Relaxed structures: PbCdSeTe

A uniaxial stress strained PbCdSeTe along [11-20]. Positive strain is tensile. Indices refer to the conventional cell of the ordered crystal (R3m). The atoms and the rest of the lattice relaxed, so that the only stress is the imposed one.

PbCdSeTe (R3m), relaxed in LDA (CP2K):
{"group": "R3m", "cell": {"a": 4.244, "c": 20.592}, "sites": [["Cd", "3a", 0, 0, 0.5065], ["Pb", "3a", 0, 0, 0.995], ["Se", "3a", 0, 0, 0.2422], ["Te", "3a", 0, 0, 0.7563]]}

PbCdSeTe (R3m), -3% uniaxial strain along [11-20], relaxed in r2SCAN (VASP):
{"group": "Cm", "cell": {"a": 7.568, "b": 4.199, "c": 7.566, "beta": 109.13}, "sites": [["Cd", "2a", 0.4931, 0, 0.4812], ["Pb", "2a", 0.0054, 0, 0.0134], ["Se", "2a", 0.2613, 0.5, 0.2758], ["Te", "2a", 0.2402, 0, 0.7297]]}

PbCdSeTe (R3m), -3% uniaxial strain along [11-20], relaxed in PBEsol (VASP):
{"group": "Cm", "cell": {"a": 7.48, "b": 4.156, "c": 7.445, "beta": 108.98}, "sites": [["Cd", "2a", 0.4934, 0, 0.4818], ["Pb", "2a", 0.0054, 0, 0.0146], ["Se", "2a", 0.2604, 0.5, 0.2756], ["Te", "2a", 0.2409, 0, 0.7281]]}

PbCdSeTe (R3m), -3% uniaxial strain along [11-20], relaxed in LDA (CP2K):
{"group": "Cm", "cell": {"a": 7.405, "b": 4.117, "c": 7.359, "beta": 109.02}, "sites": [["Cd", "2a", 0.4931, 0, 0.4797], ["Pb", "2a", 0.0053, 0, 0.0138], ["Se", "2a", 0.2594, 0.5, 0.2744], ["Te", "2a", 0.2421, 0, 0.7321]]}

PbCdSeTe (R3m), -1.5% uniaxial strain along [11-20], relaxed in r2SCAN (VASP):
{"group": "Cm", "cell": {"a": 7.533, "b": 4.264, "c": 7.532, "beta": 109.34}, "sites": [["Cd", "2a", 0.4935, 0, 0.4817], ["Pb", "2a", 0.0051, 0, 0.0138], ["Se", "2a", 0.2599, 0.5, 0.2753], ["Te", "2a", 0.2415, 0, 0.7292]]}

PbCdSeTe (R3m), -1.5% uniaxial strain along [11-20], relaxed in PBEsol (VASP):
{"group": "Cm", "cell": {"a": 7.449, "b": 4.221, "c": 7.412, "beta": 109.31}, "sites": [["Cd", "2a", 0.4937, 0, 0.4821], ["Pb", "2a", 0.0053, 0, 0.015], ["Se", "2a", 0.2594, 0.5, 0.2753], ["Te", "2a", 0.2416, 0, 0.7277]]}

PbCdSeTe (R3m), -1.5% uniaxial strain along [11-20], relaxed in LDA (CP2K):
{"group": "Cm", "cell": {"a": 7.377, "b": 4.181, "c": 7.326, "beta": 109.37}, "sites": [["Cd", "2a", 0.4932, 0, 0.4801], ["Pb", "2a", 0.0052, 0, 0.0144], ["Se", "2a", 0.2587, 0.5, 0.274], ["Te", "2a", 0.2428, 0, 0.7316]]}

PbCdSeTe (R3m), +1.5% uniaxial strain along [11-20], relaxed in r2SCAN (VASP):
{"group": "Cm", "cell": {"a": 7.464, "b": 4.393, "c": 7.46, "beta": 109.55}, "sites": [["Cd", "2a", 0.0049, 0.5, 0.5168], ["Pb", "2a", 0.4955, 0.5, 0.985], ["Se", "2a", 0.2439, 0, 0.7263], ["Te", "2a", 0.2557, 0.5, 0.2718]]}

PbCdSeTe (R3m), +1.5% uniaxial strain along [11-20], relaxed in PBEsol (VASP):
{"group": "Cm", "cell": {"a": 7.385, "b": 4.349, "c": 7.343, "beta": 109.81}, "sites": [["Cd", "2a", 0.4948, 0, 0.483], ["Pb", "2a", 0.005, 0, 0.0158], ["Se", "2a", 0.2568, 0.5, 0.2743], ["Te", "2a", 0.2434, 0, 0.7269]]}

PbCdSeTe (R3m), +1.5% uniaxial strain along [11-20], relaxed in LDA (CP2K):
{"group": "Cm", "cell": {"a": 7.322, "b": 4.308, "c": 7.253, "beta": 109.88}, "sites": [["Cd", "2a", 0.494, 0, 0.4812], ["Pb", "2a", 0.0047, 0, 0.0155], ["Se", "2a", 0.2566, 0.5, 0.2727], ["Te", "2a", 0.2446, 0, 0.7306]]}

PbCdSeTe (R3m), +3% uniaxial strain along [11-20], relaxed in r2SCAN (VASP):
{"group": "Cm", "cell": {"a": 7.432, "b": 4.458, "c": 7.421, "beta": 109.58}, "sites": [["Cd", "2a", 0.0033, 0.5, 0.5154], ["Pb", "2a", 0.4957, 0.5, 0.9842], ["Se", "2a", 0.2466, 0, 0.7278], ["Te", "2a", 0.2544, 0.5, 0.2727]]}

PbCdSeTe (R3m), +3% uniaxial strain along [11-20], relaxed in PBEsol (VASP):
{"group": "Cm", "cell": {"a": 7.356, "b": 4.414, "c": 7.306, "beta": 110.0}, "sites": [["Cd", "2a", 0.0042, 0.5, 0.5161], ["Pb", "2a", 0.4951, 0.5, 0.9837], ["Se", "2a", 0.245, 0, 0.7266], ["Te", "2a", 0.2557, 0.5, 0.2736]]}

PbCdSeTe (R3m), +3% uniaxial strain along [11-20], relaxed in LDA (CP2K):
{"group": "Cm", "cell": {"a": 7.295, "b": 4.372, "c": 7.218, "beta": 110.09}, "sites": [["Cd", "2a", 0.0052, 0.5, 0.518], ["Pb", "2a", 0.4954, 0.5, 0.9839], ["Se", "2a", 0.2449, 0, 0.7282], ["Te", "2a", 0.2545, 0.5, 0.2699]]}

PbCdSeTe (R3m), +3% uniaxial strain along [11-20], other dimensions held, relaxed in r2SCAN (VASP):
{"group": "Cm", "cell": {"a": 7.497, "b": 4.458, "c": 7.496, "beta": 109.47}, "sites": [["Cd", "2a", 0.003, 0.5, 0.5146], ["Pb", "2a", 0.4954, 0.5, 0.984], ["Se", "2a", 0.2465, 0, 0.7282], ["Te", "2a", 0.2551, 0.5, 0.2731]]}

PbCdSeTe (R3m), +3% uniaxial strain along [11-20], other dimensions held, relaxed in PBEsol (VASP):
{"group": "Cm", "cell": {"a": 7.422, "b": 4.414, "c": 7.375, "beta": 109.6}, "sites": [["Cd", "2a", 0.004, 0.5, 0.5158], ["Pb", "2a", 0.4952, 0.5, 0.9838], ["Se", "2a", 0.2451, 0, 0.7267], ["Te", "2a", 0.2556, 0.5, 0.2737]]}

PbCdSeTe (R3m), +3% uniaxial strain along [11-20], other dimensions held, relaxed in LDA (CP2K):
{"group": "Cm", "cell": {"a": 7.352, "b": 4.372, "c": 7.287, "beta": 109.65}, "sites": [["Cd", "2a", 0.0053, 0.5, 0.518], ["Pb", "2a", 0.4956, 0.5, 0.9842], ["Se", "2a", 0.2448, 0, 0.7278], ["Te", "2a", 0.2544, 0.5, 0.2699]]}
